Crystal record: In3B2As4Sb (R3m)

This crystal was derived from Ga3B2As4Sb (R3m; itself made from GaAs by substitution) by replacing Ga by In.

Method
We optimised the atoms and lattice with plane-wave r2SCAN in our DFT code, keeping the symmetry. For comparison we relaxed it with PBEsol (VASP) and the machine-learned potential PET-MAD-S 1.6.

Computing times, on virtual CPUs of a shared AMD EPYC server
Method | k-points | One run
r2SCAN (our DFT code) | 10×10×10 | 3.3 min on 2 CPUs
r2SCAN (VASP) | 10×10×10 | not given
PBEsol (VASP) | 10×10×10 | not given
LAK (VASP) | 10×10×10 | not given
HSE06 (our DFT code) | 10×10×10 | 2.3 min on 16 CPUs
PET-MAD-S 1.6 | n/a | under 1 s on 1 CPU
One run is the wall time to compute the 10-atom cell from scratch, at fixed geometry with those k-points, plus any analysis of its bands, orbitals and charges, which differs between methods.

A machine-learned potential finds that this structure, once disturbed, distorts and gains at least 178 meV per atom. The density of states is a broadened average over interpolated bands, and can be 20% or more from the value at the Fermi level itself.

Properties
Method | Formation energy (eV/atom) | Volume per atom (Å³) | Bulk modulus (GPa) | Density of states at E_F (states/eV per atom)
r2SCAN | 0.172 | 23.56 | n/a | 0.04
PBEsol | 0.289 | 23.13 | n/a | 0.10
PET-MAD-S 1.6 | 0.151 | 23.17 | 64 | n/a

It has no band gap in r2SCAN. With 13×13×13 k-points in place of 10×10×10, r2SCAN gives a density of states at E_F of 0.09 states/eV per atom.

Stability
At 0 K, PET-MAD-S 1.6 finds no imaginary vibration in a supercell of 40 atoms. In r2SCAN it is unstable against its elements.

Structure
{"space_group": "R3m (No. 160, hexagonal axes)", "abc_angstrom": [4.015, 4.015, 50.632], "angles": [90, 90, 120], "sites": [["B", "3a", 0, 0, 0.9933], ["B", "3a", 0, 0, 0.6076], ["In", "3a", 0, 0, 0.3885], ["In", "3a", 0, 0, 0.805], ["In", "3a", 0, 0, 0.2109], ["As", "3a", 0, 0, 0.0341], ["As", "3a", 0, 0, 0.8558], ["As", "3a", 0, 0, 0.2627], ["As", "3a", 0, 0, 0.6482], ["Sb", "3a", 0, 0, 0.4437]]}